Crystal record: Sn2GeSi3N8 (Pm)

The starting structure is that of Si3N4 (P6_3/m), with 1/3 of the Si replaced by Sn and 1/6 of the Si replaced by Ge in one ordered arrangement.

We optimised the atoms and lattice with plane-wave PBE in VASP, keeping the symmetry. We then ran the hybrid HSE06@PBE (GPAW) on the result. For comparison we relaxed it with the machine-learned potential PET-MAD-S 1.6+D3(BJ).

Computing times, on virtual CPUs of a shared server
Method | k-points | One run
PBE (VASP) | 4×9×4 | not given
GLLB-SC (GPAW) | 4×9×4 | 4.4 min on 4 CPUs
HSE06@PBE (GPAW) | 2×5×2 | 4.1 min on 4 CPUs
PET-MAD-S 1.6+D3(BJ) | n/a | under 1 s on 1 CPU
One run is the wall time to compute the 14-atom cell from scratch, at fixed geometry with those k-points, plus any analysis of its bands, orbitals and charges, which differs between methods.

The crystal is monoclinic (Pm). Its primitive cell in extended XYZ format, in Å:
14
Lattice="8.2969 0 -0.0828 0 3.116 0 -4.2203 0 6.9468" pbc="T T T"
N -0.153 0 4.44
N 3.904 1.558 2.441
N 5.267 0 4.426
N -1.708 1.558 6.796
N 2.994 1.558 5.07
N 1.519 0 2.112
N -0.858 1.558 2.161
N 5.222 0 0.072
Si 2.359 1.558 1.624
Si 4.402 1.558 4.099
Si -0.173 0 2.696
Ge -1.551 0 5.721
Sn 1.754 0 5.147
Sn 5.559 1.558 1.244

At 0 K, PET-MAD-S 1.6+D3(BJ) finds no imaginary vibration in a supercell of 56 atoms.

Property | Method and value
Band gap (eV) | PBE gives 1.83, HSE06@PBE gives 3.16
Formation energy (eV/atom) | PBE gives −0.313, PET-MAD-S 1.6+D3(BJ) gives −0.532
Volume per atom (Å³) | PBE gives 12.75, PET-MAD-S 1.6+D3(BJ) gives 12.35
Bulk modulus (GPa) | PET-MAD-S 1.6+D3(BJ) gives 151
Harmonic-mean electron mass (m_e) | PBE gives 0.324

In PBE the gap is direct; the valence edge is mainly N p. In GPAW, PBE gives a formation energy of −0.264 eV/atom.